Relaxed structures: RbNaCdS2

In RbNaCdS2, every S atom was replaced by Se or Te. Each began in the structure of RbNaCdS2, and the atoms and the lattice relaxed within its symmetry.

RbNaCdS2 (I-4m2), relaxed in TPSS (VASP):
{"group": "I-4m2", "cell": {"a": 4.424, "c": 14.154}, "sites": [["Cd", "2c", 0, 0.5, 0.25], ["Na", "2d", 0, 0.5, 0.75], ["Rb", "2a", 0, 0, 0], ["S", "4e", 0, 0, 0.355]]}

RbNaCdSe2 (I-4m2), relaxed in TPSS (VASP):
{"group": "I-4m2", "cell": {"a": 4.561, "c": 14.669}, "sites": [["Cd", "2c", 0, 0.5, 0.25], ["Na", "2d", 0, 0.5, 0.75], ["Rb", "2a", 0, 0, 0], ["Se", "4e", 0, 0, 0.3592]]}

RbNaCdTe2 (I-4m2), relaxed in TPSS (VASP):
{"group": "I-4m2", "cell": {"a": 4.803, "c": 15.638}, "sites": [["Cd", "2c", 0, 0.5, 0.25], ["Na", "2d", 0, 0.5, 0.75], ["Rb", "2a", 0, 0, 0], ["Te", "4e", 0, 0, 0.3632]]}

RbNaCdSe2 (I-4m2), held on the lattice of RbNaCdS2, relaxed in r2SCAN (VASP):
{"group": "I-4m2", "cell": {"a": 4.367, "c": 13.939}, "sites": [["Cd", "2c", 0, 0.5, 0.25], ["Na", "2d", 0, 0.5, 0.75], ["Rb", "2a", 0, 0, 0], ["Se", "4e", 0, 0, 0.3661]]}

RbNaCdSe2 (I-4m2), held on the lattice of RbNaCdS2, relaxed in PBEsol (Quantum ESPRESSO):
{"group": "I-4m2", "cell": {"a": 4.334, "c": 13.739}, "sites": [["Cd", "2c", 0, 0.5, 0.25], ["Na", "2d", 0, 0.5, 0.75], ["Rb", "2a", 0, 0, 0], ["Se", "4e", 0, 0, 0.3683]]}

RbNaCdSe2 (I-4m2), held on the lattice of RbNaCdS2, relaxed in TPSS (VASP):
{"group": "I-4m2", "cell": {"a": 4.424, "c": 14.156}, "sites": [["Cd", "2c", 0, 0.5, 0.25], ["Na", "2d", 0, 0.5, 0.75], ["Rb", "2a", 0, 0, 0], ["Se", "4e", 0, 0, 0.3654]]}
